Computed properties of Rb3Tl2AgO2S (P-4m2)

Rb3Tl2AgO2S was built from Rb5AgO2Te (P4/mmm) by replacing Te by S, then replacing 40% of the Rb by Tl in an ordered pattern.

Method
r2SCAN: meta-GGA DFT (VASP), gave the structure
HSE06: hybrid DFT (VASP), at the r2SCAN geometry
PBEsol: plane-wave DFT (VASP), relaxed for itself

Computing times, on virtual CPUs of a shared Intel Xeon server
Method | k-points | One run
r2SCAN (VASP) | 6×6×4 | 3.9 min on 2 CPUs
PBEsol (VASP) | 6×6×4 | 3.6 min on 1 CPU
MS0 (VASP) | 6×6×4 | 4 min on 2 CPUs
HSE06 (VASP) | 6×6×4 | 13 min on 16 CPUs
One run is the wall time to compute the 9-atom cell from scratch, at fixed geometry with those k-points, plus any analysis of its bands, orbitals and charges, which differs between methods. HSE06 (VASP) takes its exact exchange from every second k-point along each axis.

A machine-learned potential finds that this structure, once disturbed, distorts and gains at least 82 meV per atom. Spin-orbit coupling is left out of the properties listed below, though the crystal holds Tl. The formation energy's elemental references include the S8 molecule.

Structure
{"space_group": "P-4m2 (No. 115)", "abc_angstrom": [5.353, 5.353, 9.488], "angles": [90, 90, 90], "sites": [["O", "2e", 0, 0, 0.288], ["Rb", "1a", 0, 0, 0], ["Tl", "2g", 0, 0.5, 0.2442], ["Rb", "2g", 0.5, 0, 0.2448], ["Ag", "1d", 0, 0, 0.5], ["S", "1b", 0.5, 0.5, 0]]}

Tl has 2 O at 2.71 and 2 S at 3.54 Å.

Properties
Property | Method and value
Band gap (eV) | r2SCAN gives 0.93, HSE06 gives 1.53, PBEsol gives 0.84
Formation energy (eV/atom) | r2SCAN gives −0.788, PBEsol gives −0.674
Volume per atom (Å³) | r2SCAN gives 30.21, PBEsol gives 29.40
Harmonic-mean electron mass (m_e) | r2SCAN gives 0.643

In r2SCAN the gap is indirect; the valence edge is mainly O p; the conduction edge is mainly Tl p and O p.

Stability
At 0 K, PBEsol finds a vibration that is very soft or unstable.